Relaxed structures: RbLiTa2O6

In RbLiTa2O6, every Rb atom was replaced by Na or Cs. Each began in the structure of RbLiTa2O6, and the atoms and the lattice relaxed within its symmetry.

CsLiTa2O6 (P4/mmm), held on the lattice of RbLiTa2O6, relaxed in PBEsol (VASP):
{"group": "P4/mmm", "cell": {"a": 5.631, "c": 3.976}, "sites": [["Cs", "1b", 0, 0, 0.5], ["Li", "1d", 0.5, 0.5, 0.5], ["O", "2e", 0, 0.5, 0.5], ["O", "4j", 0.259, 0.259, 0], ["Ta", "2f", 0, 0.5, 0]]}
